Relaxed structures: K2CoSe2

In K2CoSe2, the spins of the Co atoms were started parallel, alternating in sign from one plane of Co to the next, or absent. The atoms, the lattice and the sizes of the moments relaxed in each state.

K2CoSe2 (Ibam), spins ferromagnetic, relaxed in PBEsol:
{"group": "Ibam", "cell": {"a": 6.892, "b": 13.038, "c": 6.089}, "sites": [["Co", "4a", 0, 0, 0.25], ["K", "8j", 0.1723, 0.3556, 0], ["Se", "8j", 0.1851, 0.1017, 0]]}

K2CoSe2 (Ibam), spins alternating (001) planes, relaxed in PBEsol:
{"group": "Ibam", "cell": {"a": 6.828, "b": 12.965, "c": 6.204}, "sites": [["Co", "4a", 0, 0, 0.25], ["K", "8j", 0.1703, 0.3556, 0], ["Se", "8j", 0.1806, 0.1008, 0]]}

K2CoSe2 (Ibam), spins alternating (010) planes, relaxed in PBEsol:
{"group": "Ibam", "cell": {"a": 6.893, "b": 13.037, "c": 6.086}, "sites": [["Co", "4a", 0, 0, 0.25], ["K", "8j", 0.1718, 0.3558, 0.5], ["Se", "8j", 0.1844, 0.1018, 0.5]]}

K2CoSe2 (started in Ibam), spins alternating (110) planes, relaxed in PBEsol:
{"group": "C2/m", "cell": {"a": 14.735, "b": 6.078, "c": 6.898, "beta": 117.74}, "sites": [["Co", "4g", 0, 0.2492, 0], ["K", "4i", 0.1445, 0.5, 0.8163], ["K", "4i", 0.1445, 0, 0.4715], ["Se", "4i", 0.1014, 0, 0.9149], ["Se", "4i", 0.1014, 0.5, 0.2855]]}

K2CoSe2 (Ibam), no spin, relaxed in PBEsol:
{"group": "Ibam", "cell": {"a": 6.837, "b": 12.896, "c": 6.047}, "sites": [["Co", "4a", 0, 0, 0.25], ["K", "8j", 0.1673, 0.3561, 0], ["Se", "8j", 0.1749, 0.0992, 0]]}
